Relaxed structures: Mg5RhCu4

In Mg5RhCu4, one Mg atom in 20 (site 2 of 3) was replaced by Li, Al or Ag. All runs used one cell of 40 atoms, in which the atoms and the lattice relaxed.

Mg5RhCu4 (P4/mmm), relaxed in r2SCAN (our DFT code):
{"group": "P4/mmm", "cell": {"a": 3.129, "c": 15.411}, "sites": [["Cu", "2h", 0.5, 0.5, 0.1014], ["Cu", "2h", 0.5, 0.5, 0.3037], ["Mg", "1a", 0, 0, 0], ["Mg", "2g", 0, 0, 0.202], ["Mg", "2g", 0, 0, 0.4046], ["Rh", "1d", 0.5, 0.5, 0.5]]}

Mg5RhCu4 (P4/mmm), relaxed in N12 (VASP):
{"group": "P4/mmm", "cell": {"a": 3.133, "c": 15.449}, "sites": [["Cu", "2h", 0.5, 0.5, 0.1014], ["Cu", "2h", 0.5, 0.5, 0.3056], ["Mg", "1a", 0, 0, 0], ["Mg", "2g", 0, 0, 0.2026], ["Mg", "2g", 0, 0, 0.4056], ["Rh", "1d", 0.5, 0.5, 0.5]]}

Mg5RhCu4 (P4/mmm), relaxed in r2SCAN+rVV10 (our DFT code):
{"group": "P4/mmm", "cell": {"a": 3.119, "c": 15.351}, "sites": [["Cu", "2h", 0.5, 0.5, 0.1015], ["Cu", "2h", 0.5, 0.5, 0.3037], ["Mg", "1a", 0, 0, 0], ["Mg", "2g", 0, 0, 0.202], ["Mg", "2g", 0, 0, 0.4044], ["Rh", "1d", 0.5, 0.5, 0.5]]}

Li substituting for Mg (site 2 of 3) in Mg5RhCu4 (P4/mmm), 1 in 20, relaxed in r2SCAN (our DFT code):
{"group": "I4mm", "cell": {"a": 6.261, "c": 30.562}, "sites": [["Cu", "8c", 0.24, 0.24, 0.0531], ["Cu", "8c", 0.2438, 0.2438, 0.1499], ["Cu", "8c", 0.2476, 0.2476, 0.4498], ["Cu", "8c", 0.2498, 0.2498, 0.8481], ["Li", "2a", 0, 0, 0.1013], ["Mg", "2a", 0, 0, 0.2016], ["Mg", "2a", 0, 0, 0.2972], ["Mg", "2a", 0, 0, 0.3992], ["Mg", "2a", 0, 0, 0.5024], ["Mg", "2a", 0, 0, 0.6007], ["Mg", "2a", 0, 0, 0.7005], ["Mg", "2a", 0, 0, 0.7972], ["Mg", "2a", 0, 0, 0.8995], ["Mg", "2a", 0, 0, 0], ["Mg", "4b", 0, 0.5, 0.0011], ["Mg", "4b", 0, 0.5, 0.101], ["Mg", "4b", 0, 0.5, 0.2013], ["Mg", "4b", 0, 0.5, 0.2973], ["Mg", "4b", 0, 0.5, 0.3994], ["Rh", "8c", 0.2495, 0.2495, 0.7492]]}

Li substituting for Mg (site 2 of 3) in Mg5RhCu4 (P4/mmm), 1 in 20, relaxed in PBEsol (our DFT code):
{"group": "I4mm", "cell": {"a": 6.24, "c": 30.486}, "sites": [["Cu", "8c", 0.2385, 0.2385, 0.0532], ["Cu", "8c", 0.2432, 0.2432, 0.1498], ["Cu", "8c", 0.2466, 0.2466, 0.4499], ["Cu", "8c", 0.2495, 0.2495, 0.8481], ["Li", "2a", 0, 0, 0.1014], ["Mg", "2a", 0, 0, 0.2015], ["Mg", "2a", 0, 0, 0.2973], ["Mg", "2a", 0, 0, 0.399], ["Mg", "2a", 0, 0, 0.5028], ["Mg", "2a", 0, 0, 0.6006], ["Mg", "2a", 0, 0, 0.7002], ["Mg", "2a", 0, 0, 0.7973], ["Mg", "2a", 0, 0, 0.8996], ["Mg", "2a", 0, 0, 0.9998], ["Mg", "4b", 0, 0.5, 0.0012], ["Mg", "4b", 0, 0.5, 0.1011], ["Mg", "4b", 0, 0.5, 0.2011], ["Mg", "4b", 0, 0.5, 0.2973], ["Mg", "4b", 0, 0.5, 0.3993], ["Rh", "8c", 0.2494, 0.2494, 0.7491]]}

Li substituting for Mg (site 2 of 3) in Mg5RhCu4 (P4/mmm), 1 in 20, relaxed in N12 (VASP):
{"group": "I4mm", "cell": {"a": 6.256, "c": 30.743}, "sites": [["Cu", "8c", 0.2364, 0.2364, 0.0532], ["Cu", "8c", 0.2412, 0.2412, 0.4499], ["Cu", "8c", 0.2418, 0.2418, 0.1506], ["Cu", "8c", 0.2465, 0.2465, 0.8471], ["Li", "2a", 0, 0, 0.1018], ["Mg", "2a", 0, 0, 0.2026], ["Mg", "2a", 0, 0, 0.297], ["Mg", "2a", 0, 0, 0.3973], ["Mg", "2a", 0, 0, 0.5038], ["Mg", "2a", 0, 0, 0.6009], ["Mg", "2a", 0, 0, 0.7004], ["Mg", "2a", 0, 0, 0.7965], ["Mg", "2a", 0, 0, 0.9003], ["Mg", "2a", 0, 0, 0.9987], ["Mg", "4b", 0, 0.5, 0.0012], ["Mg", "4b", 0, 0.5, 0.1013], ["Mg", "4b", 0, 0.5, 0.2018], ["Mg", "4b", 0, 0.5, 0.2968], ["Mg", "4b", 0, 0.5, 0.3991], ["Rh", "8c", 0.2491, 0.2491, 0.7492]]}

Li substituting for Mg (site 2 of 3) in Mg5RhCu4 (P4/mmm), 1 in 20, relaxed in r2SCAN+rVV10 (our DFT code):
{"group": "I4mm", "cell": {"a": 6.238, "c": 30.459}, "sites": [["Cu", "8c", 0.2395, 0.2395, 0.0532], ["Cu", "8c", 0.2435, 0.2435, 0.1499], ["Cu", "8c", 0.2474, 0.2474, 0.4498], ["Cu", "8c", 0.2498, 0.2498, 0.8481], ["Li", "2a", 0, 0, 0.1013], ["Mg", "2a", 0, 0, 0.2015], ["Mg", "2a", 0, 0, 0.2973], ["Mg", "2a", 0, 0, 0.3991], ["Mg", "2a", 0, 0, 0.5025], ["Mg", "2a", 0, 0, 0.6006], ["Mg", "2a", 0, 0, 0.7003], ["Mg", "2a", 0, 0, 0.7973], ["Mg", "2a", 0, 0, 0.8995], ["Mg", "2a", 0, 0, 0.9999], ["Mg", "4b", 0, 0.5, 0.0011], ["Mg", "4b", 0, 0.5, 0.101], ["Mg", "4b", 0, 0.5, 0.2011], ["Mg", "4b", 0, 0.5, 0.2974], ["Mg", "4b", 0, 0.5, 0.3994], ["Rh", "8c", 0.2495, 0.2495, 0.7492]]}

Li substituting for Mg (site 2 of 3) in Mg5RhCu4 (P4/mmm), 1 in 20, relaxed in HSE06 (our DFT code):
{"group": "I4mm", "cell": {"a": 6.308, "c": 30.971}, "sites": [["Cu", "8c", 0.2414, 0.2414, 0.0529], ["Cu", "8c", 0.2447, 0.2447, 0.1509], ["Cu", "8c", 0.248, 0.248, 0.4496], ["Cu", "8c", 0.2499, 0.2499, 0.8474], ["Li", "2a", 0, 0, 0.1014], ["Mg", "2a", 0, 0, 0.0001], ["Mg", "2a", 0, 0, 0.2028], ["Mg", "2a", 0, 0, 0.2961], ["Mg", "2a", 0, 0, 0.3988], ["Mg", "2a", 0, 0, 0.5021], ["Mg", "2a", 0, 0, 0.6011], ["Mg", "2a", 0, 0, 0.702], ["Mg", "2a", 0, 0, 0.796], ["Mg", "2a", 0, 0, 0.8991], ["Mg", "4b", 0, 0.5, 0.001], ["Mg", "4b", 0, 0.5, 0.1014], ["Mg", "4b", 0, 0.5, 0.2026], ["Mg", "4b", 0, 0.5, 0.2961], ["Mg", "4b", 0, 0.5, 0.399], ["Rh", "8c", 0.2497, 0.2497, 0.7493]]}

Al substituting for Mg (site 2 of 3) in Mg5RhCu4 (P4/mmm), 1 in 20, relaxed in r2SCAN (our DFT code):
{"group": "I4mm", "cell": {"a": 6.233, "c": 30.826}, "sites": [["Al", "2a", 0, 0, 0.1013], ["Cu", "8c", 0.2366, 0.2366, 0.0531], ["Cu", "8c", 0.2373, 0.2373, 0.1499], ["Cu", "8c", 0.2465, 0.2465, 0.4496], ["Cu", "8c", 0.2495, 0.2495, 0.848], ["Mg", "2a", 0, 0, 0.2031], ["Mg", "2a", 0, 0, 0.2975], ["Mg", "2a", 0, 0, 0.3988], ["Mg", "2a", 0, 0, 0.5028], ["Mg", "2a", 0, 0, 0.6011], ["Mg", "2a", 0, 0, 0.7002], ["Mg", "2a", 0, 0, 0.7973], ["Mg", "2a", 0, 0, 0.8992], ["Mg", "2a", 0, 0, 0.9987], ["Mg", "4b", 0, 0.5, 0.0005], ["Mg", "4b", 0, 0.5, 0.1012], ["Mg", "4b", 0, 0.5, 0.2018], ["Mg", "4b", 0, 0.5, 0.2974], ["Mg", "4b", 0, 0.5, 0.3991], ["Rh", "8c", 0.2491, 0.2491, 0.7495]]}

Al substituting for Mg (site 2 of 3) in Mg5RhCu4 (P4/mmm), 1 in 20, relaxed in PBEsol (our DFT code):
{"group": "I4mm", "cell": {"a": 6.22, "c": 30.703}, "sites": [["Al", "2a", 0, 0, 0.1015], ["Cu", "8c", 0.2358, 0.2358, 0.053], ["Cu", "8c", 0.2374, 0.2374, 0.1499], ["Cu", "8c", 0.2454, 0.2454, 0.4497], ["Cu", "8c", 0.2493, 0.2493, 0.848], ["Mg", "2a", 0, 0, 0.2031], ["Mg", "2a", 0, 0, 0.2976], ["Mg", "2a", 0, 0, 0.3986], ["Mg", "2a", 0, 0, 0.5031], ["Mg", "2a", 0, 0, 0.601], ["Mg", "2a", 0, 0, 0.6999], ["Mg", "2a", 0, 0, 0.7975], ["Mg", "2a", 0, 0, 0.8994], ["Mg", "2a", 0, 0, 0.9983], ["Mg", "4b", 0, 0.5, 0.0006], ["Mg", "4b", 0, 0.5, 0.1011], ["Mg", "4b", 0, 0.5, 0.2016], ["Mg", "4b", 0, 0.5, 0.2975], ["Mg", "4b", 0, 0.5, 0.3991], ["Rh", "8c", 0.2488, 0.2488, 0.7494]]}

Al substituting for Mg (site 2 of 3) in Mg5RhCu4 (P4/mmm), 1 in 20, relaxed in N12 (VASP):
{"group": "I4mm", "cell": {"a": 6.193, "c": 31.476}, "sites": [["Al", "2a", 0, 0, 0.1028], ["Cu", "8c", 0.23, 0.23, 0.0528], ["Cu", "8c", 0.2335, 0.2335, 0.4499], ["Cu", "8c", 0.2367, 0.2367, 0.1512], ["Cu", "8c", 0.2405, 0.2405, 0.8467], ["Mg", "2a", 0, 0, 0.2044], ["Mg", "2a", 0, 0, 0.2975], ["Mg", "2a", 0, 0, 0.3951], ["Mg", "2a", 0, 0, 0.5062], ["Mg", "2a", 0, 0, 0.6015], ["Mg", "2a", 0, 0, 0.7002], ["Mg", "2a", 0, 0, 0.7953], ["Mg", "2a", 0, 0, 0.9011], ["Mg", "2a", 0, 0, 0.996], ["Mg", "4b", 0, 0.5, 0.0007], ["Mg", "4b", 0, 0.5, 0.1015], ["Mg", "4b", 0, 0.5, 0.2023], ["Mg", "4b", 0, 0.5, 0.2967], ["Mg", "4b", 0, 0.5, 0.3988], ["Rh", "8c", 0.2491, 0.2491, 0.7493]]}

Al substituting for Mg (site 2 of 3) in Mg5RhCu4 (P4/mmm), 1 in 20, relaxed in r2SCAN+rVV10 (our DFT code):
{"group": "I4mm", "cell": {"a": 6.214, "c": 30.7}, "sites": [["Al", "2a", 0, 0, 0.1013], ["Cu", "8c", 0.2371, 0.2371, 0.053], ["Cu", "8c", 0.2377, 0.2377, 0.15], ["Cu", "8c", 0.2467, 0.2467, 0.4496], ["Cu", "8c", 0.2496, 0.2496, 0.848], ["Mg", "2a", 0, 0, 0.203], ["Mg", "2a", 0, 0, 0.2976], ["Mg", "2a", 0, 0, 0.3988], ["Mg", "2a", 0, 0, 0.5027], ["Mg", "2a", 0, 0, 0.6011], ["Mg", "2a", 0, 0, 0.7], ["Mg", "2a", 0, 0, 0.7974], ["Mg", "2a", 0, 0, 0.8992], ["Mg", "2a", 0, 0, 0.9988], ["Mg", "4b", 0, 0.5, 0.0005], ["Mg", "4b", 0, 0.5, 0.1012], ["Mg", "4b", 0, 0.5, 0.2017], ["Mg", "4b", 0, 0.5, 0.2975], ["Mg", "4b", 0, 0.5, 0.3991], ["Rh", "8c", 0.2491, 0.2491, 0.7495]]}

Al substituting for Mg (site 2 of 3) in Mg5RhCu4 (P4/mmm), 1 in 20, relaxed in HSE06 (our DFT code):
{"group": "I4mm", "cell": {"a": 6.269, "c": 31.316}, "sites": [["Al", "2a", 0, 0, 0.1018], ["Cu", "8c", 0.2374, 0.2374, 0.0531], ["Cu", "8c", 0.238, 0.238, 0.1509], ["Cu", "8c", 0.2466, 0.2466, 0.4496], ["Cu", "8c", 0.2493, 0.2493, 0.847], ["Mg", "2a", 0, 0, 0.2042], ["Mg", "2a", 0, 0, 0.2962], ["Mg", "2a", 0, 0, 0.3984], ["Mg", "2a", 0, 0, 0.5029], ["Mg", "2a", 0, 0, 0.6016], ["Mg", "2a", 0, 0, 0.7016], ["Mg", "2a", 0, 0, 0.7958], ["Mg", "2a", 0, 0, 0.8987], ["Mg", "2a", 0, 0, 0.9988], ["Mg", "4b", 0, 0.5, 0.0005], ["Mg", "4b", 0, 0.5, 0.1017], ["Mg", "4b", 0, 0.5, 0.2031], ["Mg", "4b", 0, 0.5, 0.296], ["Mg", "4b", 0, 0.5, 0.3986], ["Rh", "8c", 0.2494, 0.2494, 0.7494]]}

Ag substituting for Mg (site 2 of 3) in Mg5RhCu4 (P4/mmm), 1 in 20, relaxed in r2SCAN (our DFT code):
{"group": "I4mm", "cell": {"a": 6.265, "c": 30.617}, "sites": [["Ag", "2a", 0, 0, 0.1011], ["Cu", "8c", 0.249, 0.249, 0.0518], ["Cu", "8c", 0.2491, 0.2491, 0.9497], ["Cu", "8c", 0.2492, 0.2492, 0.3482], ["Cu", "8c", 0.2497, 0.2497, 0.1509], ["Mg", "2a", 0, 0, 0.0012], ["Mg", "2a", 0, 0, 0.2012], ["Mg", "2a", 0, 0, 0.2973], ["Mg", "2a", 0, 0, 0.3996], ["Mg", "2a", 0, 0, 0.501], ["Mg", "2a", 0, 0, 0.601], ["Mg", "2a", 0, 0, 0.7013], ["Mg", "2a", 0, 0, 0.7974], ["Mg", "2a", 0, 0, 0.8991], ["Mg", "4b", 0, 0.5, 0.0003], ["Mg", "4b", 0, 0.5, 0.101], ["Mg", "4b", 0, 0.5, 0.2019], ["Mg", "4b", 0, 0.5, 0.2975], ["Mg", "4b", 0, 0.5, 0.3992], ["Rh", "8c", 0.25, 0.25, 0.2495]]}

Ag substituting for Mg (site 2 of 3) in Mg5RhCu4 (P4/mmm), 1 in 20, relaxed in PBEsol (our DFT code):
{"group": "I4mm", "cell": {"a": 6.244, "c": 30.53}, "sites": [["Ag", "2a", 0, 0, 0.1009], ["Cu", "8c", 0.2489, 0.2489, 0.0518], ["Cu", "8c", 0.2489, 0.2489, 0.1508], ["Cu", "8c", 0.2489, 0.2489, 0.9498], ["Cu", "8c", 0.2491, 0.2491, 0.3482], ["Mg", "2a", 0, 0, 0.0015], ["Mg", "2a", 0, 0, 0.2009], ["Mg", "2a", 0, 0, 0.2973], ["Mg", "2a", 0, 0, 0.3996], ["Mg", "2a", 0, 0, 0.5011], ["Mg", "2a", 0, 0, 0.601], ["Mg", "2a", 0, 0, 0.7011], ["Mg", "2a", 0, 0, 0.7975], ["Mg", "2a", 0, 0, 0.8991], ["Mg", "4b", 0, 0.5, 0.0004], ["Mg", "4b", 0, 0.5, 0.101], ["Mg", "4b", 0, 0.5, 0.2017], ["Mg", "4b", 0, 0.5, 0.2976], ["Mg", "4b", 0, 0.5, 0.3992], ["Rh", "8c", 0.2499, 0.2499, 0.7494]]}

Ag substituting for Mg (site 2 of 3) in Mg5RhCu4 (P4/mmm), 1 in 20, relaxed in N12 (VASP):
{"group": "I4mm", "cell": {"a": 6.267, "c": 30.742}, "sites": [["Ag", "2a", 0, 0, 0.1018], ["Cu", "8c", 0.246, 0.246, 0.0517], ["Cu", "8c", 0.2484, 0.2484, 0.1518], ["Cu", "8c", 0.2493, 0.2493, 0.3473], ["Cu", "8c", 0.2494, 0.2494, 0.4496], ["Mg", "2a", 0, 0, 0.0004], ["Mg", "2a", 0, 0, 0.2021], ["Mg", "2a", 0, 0, 0.2969], ["Mg", "2a", 0, 0, 0.3991], ["Mg", "2a", 0, 0, 0.5014], ["Mg", "2a", 0, 0, 0.601], ["Mg", "2a", 0, 0, 0.7017], ["Mg", "2a", 0, 0, 0.797], ["Mg", "2a", 0, 0, 0.8989], ["Mg", "4b", 0, 0.5, 0.0003], ["Mg", "4b", 0, 0.5, 0.1012], ["Mg", "4b", 0, 0.5, 0.2024], ["Mg", "4b", 0, 0.5, 0.2971], ["Mg", "4b", 0, 0.5, 0.3989], ["Rh", "8c", 0.2497, 0.2497, 0.7496]]}

Ag substituting for Mg (site 2 of 3) in Mg5RhCu4 (P4/mmm), 1 in 20, relaxed in r2SCAN+rVV10 (our DFT code):
{"group": "I4mm", "cell": {"a": 6.244, "c": 30.503}, "sites": [["Ag", "2a", 0, 0, 0.1011], ["Cu", "8c", 0.2489, 0.2489, 0.0518], ["Cu", "8c", 0.2491, 0.2491, 0.9497], ["Cu", "8c", 0.2493, 0.2493, 0.3482], ["Cu", "8c", 0.2496, 0.2496, 0.1509], ["Mg", "2a", 0, 0, 0.0013], ["Mg", "2a", 0, 0, 0.201], ["Mg", "2a", 0, 0, 0.2974], ["Mg", "2a", 0, 0, 0.3996], ["Mg", "2a", 0, 0, 0.501], ["Mg", "2a", 0, 0, 0.6009], ["Mg", "2a", 0, 0, 0.7012], ["Mg", "2a", 0, 0, 0.7975], ["Mg", "2a", 0, 0, 0.8991], ["Mg", "4b", 0, 0.5, 0.0003], ["Mg", "4b", 0, 0.5, 0.101], ["Mg", "4b", 0, 0.5, 0.2018], ["Mg", "4b", 0, 0.5, 0.2976], ["Mg", "4b", 0, 0.5, 0.3992], ["Rh", "8c", 0.25, 0.25, 0.2495]]}
